Computed properties of CaY2O2 (I4/mmm)

The starting structure is a calculated one from the Alexandria database (agm002938273).

r2SCAN: meta-GGA DFT (our DFT code), gave the structure
HSE06: hybrid DFT (our DFT code), at the r2SCAN geometry
PBEsol: plane-wave DFT (our DFT code), relaxed for itself
SevenNet-0: machine-learned potential, relaxed for itself

Computing times, on virtual CPUs of a shared AMD EPYC server
Method | k-points | One run
r2SCAN (our DFT code) | 9×9×9 | 46 s on 1 CPU
r2SCAN (VASP) | 9×9×9 | not given
PBEsol (our DFT code) | 9×9×9 | 30 s on 1 CPU
r2SCAN+D3(BJ) (our DFT code) | 9×9×9 | 25 s on 1 CPU
HSE06 (our DFT code) | 9×9×9 | 31 s on 8 CPUs
SevenNet-0 | n/a | under 1 s on 1 CPU
One run is the wall time to compute the 5-atom cell from scratch, at fixed geometry with those k-points, plus any analysis of its bands, orbitals and charges, which differs between methods.

HSE06 tends to make a metal's bands too wide and its moments too large, so a GGA is often nearer to measurement. The density of states is a broadened average over interpolated bands, and can be 20% or more from the value at the Fermi level itself.

Property | Method and value
Formation energy (eV/atom) | r2SCAN gives −2.526, PBEsol gives −2.360, SevenNet-0 gives −2.345
Volume per atom (Å³) | r2SCAN gives 26.32, PBEsol gives 25.44, SevenNet-0 gives 24.59
Bulk modulus (GPa) | PBEsol gives 42, SevenNet-0 gives 45
Density of states at E_F (states/eV per atom) | r2SCAN gives 0.52, HSE06 gives 0.41, PBEsol gives 0.66
Shear modulus (GPa) | PBEsol gives 24, SevenNet-0 gives 15
Debye temperature from elasticity (K) | PBEsol gives 304, SevenNet-0 gives 244
Highest phonon at Γ (cm⁻¹) | PBEsol gives 517, SevenNet-0 gives 442

It has no band gap in r2SCAN. It has none in HSE06 either.

At 0 K, PBEsol finds no imaginary vibration at the zone centre.

The crystal is tetragonal (I4/mmm). Its primitive cell in POSCAR format:
CaY2O2
1.0
0 -3.9079 0
-3.9079 0 0
1.954 -1.954 -8.6164
O Ca Y
2 1 2
Direct
0.75 0.75 0.5
0.25 0.25 0.5
0 0 0
0.3119 0.6881 0.3763
0.6881 0.3119 0.6237